Relaxed structures: CdSiAs2

In CdSiAs2, one Cd atom in 8 was replaced by Sb, Tl or Bi. All runs used one cell of 32 atoms, in which the atoms and the lattice relaxed.

Sb substituting for Cd in CdSiAs2 (I-42d), 1 in 8, relaxed in r2SCAN (VASP):
{"group": "I-4", "cell": {"a": 8.521, "c": 21.473}, "sites": [["As", "8g", 0.0201, 0.7708, 0.1876], ["As", "8g", 0.0211, 0.2704, 0.9378], ["As", "8g", 0.0213, 0.2818, 0.4355], ["As", "8g", 0.0216, 0.7708, 0.6876], ["Cd", "2a", 0, 0, 0], ["Cd", "2c", 0, 0.5, 0.25], ["Cd", "2d", 0, 0.5, 0.75], ["Cd", "8g", 0.2476, 0.7481, 0.8744], ["Sb", "2b", 0, 0, 0.5], ["Si", "4e", 0, 0, 0.2502], ["Si", "4f", 0, 0.5, 0.5008], ["Si", "8g", 0.2478, 0.2492, 0.8746]]}

Sb substituting for Cd in CdSiAs2 (I-42d), 1 in 8, relaxed in PBEsol (VASP):
{"group": "I-4", "cell": {"a": 8.455, "c": 21.63}, "sites": [["As", "8g", 0.0181, 0.769, 0.1878], ["As", "8g", 0.0185, 0.281, 0.4346], ["As", "8g", 0.0195, 0.2682, 0.9379], ["As", "8g", 0.0202, 0.7687, 0.6876], ["Cd", "2a", 0, 0, 0], ["Cd", "2c", 0, 0.5, 0.25], ["Cd", "2d", 0, 0.5, 0.75], ["Cd", "8g", 0.246, 0.7479, 0.874], ["Sb", "2b", 0, 0, 0.5], ["Si", "4e", 0, 0, 0.2504], ["Si", "4f", 0, 0.5, 0.5008], ["Si", "8g", 0.2475, 0.2489, 0.8744]]}

Tl substituting for Cd in CdSiAs2 (I-42d), 1 in 8, relaxed in r2SCAN (VASP):
{"group": "I-4", "cell": {"a": 8.443, "c": 21.81}, "sites": [["As", "8g", 0.0197, 0.2793, 0.4343], ["As", "8g", 0.02, 0.7717, 0.1884], ["As", "8g", 0.0213, 0.77, 0.6871], ["As", "8g", 0.0217, 0.2703, 0.9381], ["Cd", "2a", 0, 0, 0], ["Cd", "2c", 0, 0.5, 0.25], ["Cd", "2d", 0, 0.5, 0.75], ["Cd", "8g", 0.2459, 0.7497, 0.8742], ["Si", "4e", 0, 0, 0.251], ["Si", "4f", 0, 0.5, 0.0004], ["Si", "8g", 0.2483, 0.7516, 0.1256], ["Tl", "2b", 0, 0, 0.5]]}

Tl substituting for Cd in CdSiAs2 (I-42d), 1 in 8, relaxed in PBEsol (VASP):
{"group": "I-4", "cell": {"a": 8.39, "c": 21.909}, "sites": [["As", "8g", 0.0172, 0.2776, 0.4343], ["As", "8g", 0.018, 0.7695, 0.1882], ["As", "8g", 0.0196, 0.7684, 0.6873], ["As", "8g", 0.0201, 0.2683, 0.9381], ["Cd", "2a", 0, 0, 0], ["Cd", "2c", 0, 0.5, 0.25], ["Cd", "2d", 0, 0.5, 0.75], ["Cd", "8g", 0.2452, 0.7492, 0.8741], ["Si", "4e", 0, 0, 0.2507], ["Si", "4f", 0, 0.5, 0.0001], ["Si", "8g", 0.2485, 0.7514, 0.1257], ["Tl", "2b", 0, 0, 0.5]]}

Bi substituting for Cd in CdSiAs2 (I-42d), 1 in 8, relaxed in r2SCAN (VASP):
{"group": "I-4", "cell": {"a": 8.526, "c": 21.537}, "sites": [["As", "8g", 0.0203, 0.772, 0.1883], ["As", "8g", 0.0207, 0.2855, 0.4332], ["As", "8g", 0.0213, 0.2704, 0.9382], ["As", "8g", 0.0219, 0.7702, 0.6873], ["Bi", "2b", 0, 0, 0.5], ["Cd", "2a", 0, 0, 0], ["Cd", "2c", 0, 0.5, 0.25], ["Cd", "2d", 0, 0.5, 0.75], ["Cd", "8g", 0.245, 0.7488, 0.8736], ["Si", "4e", 0, 0, 0.251], ["Si", "4f", 0, 0.5, 0.5003], ["Si", "8g", 0.2466, 0.2484, 0.8742]]}

Bi substituting for Cd in CdSiAs2 (I-42d), 1 in 8, relaxed in PBEsol (VASP):
{"group": "I-4", "cell": {"a": 8.461, "c": 21.689}, "sites": [["As", "8g", 0.0174, 0.2852, 0.4321], ["As", "8g", 0.0183, 0.7703, 0.1886], ["As", "8g", 0.0199, 0.2679, 0.9384], ["As", "8g", 0.0203, 0.7679, 0.6872], ["Bi", "2b", 0, 0, 0.5], ["Cd", "2a", 0, 0, 0], ["Cd", "2c", 0, 0.5, 0.25], ["Cd", "2d", 0, 0.5, 0.75], ["Cd", "8g", 0.2427, 0.749, 0.8732], ["Si", "4e", 0, 0, 0.2514], ["Si", "4f", 0, 0.5, 0.5005], ["Si", "8g", 0.2463, 0.2479, 0.8741]]}
